Relaxed structures: Si4C3Ge

In Si4C3Ge, every Si atom was replaced by Sn or Pb. Each began in the structure of Si4C3Ge, and the atoms and the lattice relaxed within its symmetry.

Si4C3Ge (P3m1), unstable to distortion according to a learned potential, relaxed in rev-vdW-DF2 (VASP):
{"group": "P3m1", "cell": {"a": 3.046, "c": 13.324}, "sites": [["C", "1a", 0, 0, 0.4994], ["C", "1b", "1/3", "2/3", 0.3084], ["C", "1c", "2/3", "1/3", 0.6895], ["Ge", "1a", 0, 0, 0.0712], ["Si", "1a", 0, 0, 0.2594], ["Si", "1a", 0, 0, 0.6413], ["Si", "1b", "1/3", "2/3", 0.4508], ["Si", "1c", "2/3", "1/3", 0.832]]}

Sn4C3Ge (P3m1), relaxed in rev-vdW-DF2 (VASP):
{"group": "P3m1", "cell": {"a": 3.711, "c": 12.759}, "sites": [["C", "1a", 0, 0, 0.5009], ["C", "1b", "1/3", "2/3", 0.2727], ["C", "1c", "2/3", "1/3", 0.7276], ["Ge", "1a", 0, 0, 0.0094], ["Sn", "1a", 0, 0, 0.2198], ["Sn", "1a", 0, 0, 0.6738], ["Sn", "1b", "1/3", "2/3", 0.4473], ["Sn", "1c", "2/3", "1/3", 0.9006]]}
